Relaxed structures: PtN2

In PtN2, one Pt atom in 8 was replaced by Zr, Ru or Ta. All runs used one cell of 24 atoms, in which the atoms and the lattice relaxed.

Zr substituting for Pt in PtN2 (Pa-3), 1 in 8, relaxed in r2SCAN (VASP):
{"group": "R3", "cell": {"a": 6.928, "c": 16.757}, "sites": [["N", "3a", 0, 0, 0.2063], ["N", "3a", 0, 0, 0.291], ["N", "3a", 0, 0, 0.7065], ["N", "3a", 0, 0, 0.7914], ["N", "9b", 0.0329, 0.423, 0.7362], ["N", "9b", 0.0549, 0.2763, 0.5678], ["N", "9b", 0.1115, 0.7226, 0.5953], ["N", "9b", 0.1168, 0.7211, 0.097], ["Pt", "3a", 0, 0, 0.5003], ["Pt", "9b", 0.0006, 0.5057, 0.9985], ["Pt", "9b", 0.0013, 0.5006, 0.4992], ["Zr", "3a", 0, 0, 0.0184]]}

Zr substituting for Pt in PtN2 (Pa-3), 1 in 8, relaxed in PBEsol (VASP):
{"group": "R3", "cell": {"a": 6.891, "c": 16.628}, "sites": [["N", "3a", 0, 0, 0.2085], ["N", "3a", 0, 0, 0.294], ["N", "3a", 0, 0, 0.7088], ["N", "3a", 0, 0, 0.7941], ["N", "9b", 0.0541, 0.7839, 0.5696], ["N", "9b", 0.0553, 0.7784, 0.0713], ["N", "9b", 0.0877, 0.3642, 0.5971], ["N", "9b", 0.1114, 0.3901, 0.0989], ["Pt", "3a", 0, 0, 0.4995], ["Pt", "9b", 0.1611, 0.827, 0.335], ["Pt", "9b", 0.1672, 0.3345, 0.8343], ["Zr", "3a", 0, 0, 0.9794]]}

Ru substituting for Pt in PtN2 (Pa-3), 1 in 8, spin-polarized, relaxed in r2SCAN (VASP):
{"group": "R-3", "cell": {"a": 6.836, "c": 16.75}, "sites": [["N", "6c", 0, 0, 0.208], ["N", "6c", 0, 0, 0.2921], ["N", "18f", 0.0552, 0.7785, 0.5693], ["N", "18f", 0.0556, 0.7806, 0.0687], ["Pt", "3b", 0, 0, 0.5], ["Pt", "9d", 0, 0.5, 0.5], ["Pt", "9e", 0, 0.5, 0], ["Ru", "3a", 0, 0, 0]]}

Ru substituting for Pt in PtN2 (Pa-3), 1 in 8, spin-polarized, relaxed in PBEsol (VASP) (doubtful):
{"group": "R-3", "cell": {"a": 6.794, "c": 16.638}, "sites": [["N", "6c", 0, 0, 0.2077], ["N", "6c", 0, 0, 0.2924], ["N", "18f", 0.0549, 0.2734, 0.0682], ["N", "18f", 0.0551, 0.2766, 0.5692], ["Pt", "3b", 0, 0, 0.5], ["Pt", "9d", 0, 0.5, 0.5], ["Pt", "9e", 0, 0.5, 0], ["Ru", "3a", 0, 0, 0]]}

Ta substituting for Pt in PtN2 (Pa-3), 1 in 8, spin-polarized, relaxed in r2SCAN (VASP):
24
Lattice="-4.8892 0.0167 -4.8798 4.8408 0.021 -4.8314 -0.0262 -4.8495 -4.8367" pbc="T T T"
Pt 2.34 -4.817 -12.115
N -0.485 -4.412 -11.701
N -2.882 -4.41 -10.064
N 1.95 -4.416 -10.072
N 0.38 -2.03 -10.063
Pt -2.481 -2.391 -9.695
Pt 2.391 -2.412 -9.672
N -0.463 -2.845 -9.272
N -2.893 -2.81 -7.688
N 1.974 -2.814 -7.662
N 0.347 -0.366 -7.707
Pt -0.051 -2.384 -7.281
Pt 2.374 -4.833 -7.236
Pt 4.811 -2.399 -7.242
N -0.51 -4.371 -6.957
N -2.072 -1.993 -6.865
N 2.789 -1.99 -6.844
N 0.386 -1.994 -5.241
Pt -0.028 0.01 -4.86
N -0.423 -2.834 -4.415
N -2.023 -0.4 -4.441
N 2.81 -0.379 -4.401
N 0.382 -0.392 -2.867
Ta 0.003 -0.056 -0.222

Ta substituting for Pt in PtN2 (Pa-3), 1 in 8, spin-polarized, relaxed in PBEsol (VASP):
24
Lattice="-4.8634 0.0265 -4.8539 4.8079 0.0296 -4.7983 -0.0293 -4.8146 -4.7981" pbc="T T T"
Pt 2.317 -4.764 -12.029
N -0.492 -4.362 -11.623
N -2.874 -4.361 -9.996
N 1.931 -4.372 -9.999
N 0.379 -2.019 -9.996
Pt -2.472 -2.358 -9.633
Pt 2.373 -2.383 -9.605
N -0.469 -2.82 -9.207
N 0.34 -0.348 -7.666
N -2.884 -2.781 -7.639
N 1.954 -2.787 -7.61
Pt 2.351 -4.791 -7.176
Pt -0.056 -2.354 -7.233
Pt 4.775 -2.369 -7.186
N -0.517 -4.316 -6.912
N -2.063 -1.964 -6.817
N 2.768 -1.962 -6.794
N 0.383 -1.976 -5.206
Pt -0.032 0.016 -4.831
N -0.424 -2.815 -4.383
N -2.015 -0.388 -4.413
N 2.794 -0.365 -4.365
N 0.374 -0.378 -2.848
Ta 0.004 -0.083 -0.237
